Crystal record: CdHg2S2Se (R3m)

This crystal was built from CdZn2S2Se (R3m; itself made from ZnS by substitution) by replacing Zn by Hg.

r2SCAN: meta-GGA DFT (our DFT code), gave the structure
HSE06: hybrid DFT (VASP), relaxed for itself
PBEsol: plane-wave DFT (our DFT code), relaxed for itself
PET-OMAD-S: machine-learned potential, relaxed for itself

Computing times, on virtual CPUs of a shared Intel Xeon server
Method | k-points | One run
r2SCAN (our DFT code) | 8×8×8 | 1.9 min on 2 CPUs
PBEsol (our DFT code) | 8×8×8 | 1.9 min on 1 CPU
mBJ (VASP) | 8×8×8 | not given
M06-SX (VASP) | 4×4×4 | not given
HSE06 (VASP) | 4×4×4 | not given
PET-OMAD-S | n/a | under 1 s on 1 CPU
One run is the wall time to compute the 6-atom cell from scratch, at fixed geometry with those k-points, plus any analysis of its bands, orbitals and charges, which differs between methods. Semilocal runs correct the energies, forces and stresses of M06-SX (VASP) and HSE06 (VASP) for a coarse k-mesh, and a single run's time leaves them out.

Spin-orbit coupling is left out of the properties listed below, though the crystal holds Hg. The formation energy's elemental references include the S8 molecule. The HSE06 k-mesh is coarse, which can put its gap about 0.1 eV off.

The crystal is trigonal (R3m). Its primitive cell in fractional coordinates:
a, b, c = 4.243, 4.243, 10.663 Å; α, β, γ = 90°, 101.48°, 120°
S 0.9418 0.4709 0.4127
S 0.391 0.6955 0.0866
Hg 0.0054 0.0027 0.0081
Hg 0.5562 0.7781 0.3344
Se 0.8333 0.9166 0.7499
Cd 0.1056 0.5528 0.6583

Cd has 1 S at 2.55 and 3 Se at 2.63 Å.

At 0 K, r2SCAN finds no imaginary vibration at the zone centre.

Property | Method and value
Band gap (eV) | r2SCAN gives 0.07, HSE06 gives 0.63, PBEsol gives 0.00
Formation energy (eV/atom) | r2SCAN gives −0.407, HSE06 gives −0.394, PBEsol gives −0.323, PET-OMAD-S gives −0.315
Volume per atom (Å³) | r2SCAN gives 26.97, HSE06 gives 27.03, PBEsol gives 26.26, PET-OMAD-S gives 26.22
Bulk modulus (GPa) | PBEsol gives 57, PET-OMAD-S gives 55
Harmonic-mean electron mass (m_e) | HSE06 gives 0.063
Harmonic-mean hole mass (m_e) | HSE06 gives 0.18
Shear modulus (GPa) | PBEsol gives 15, PET-OMAD-S gives 14

The r2SCAN gap is so narrow that the bands may be crossed or inverted. mBJ in the program VASP disagrees on the band gap, giving 0.88 eV.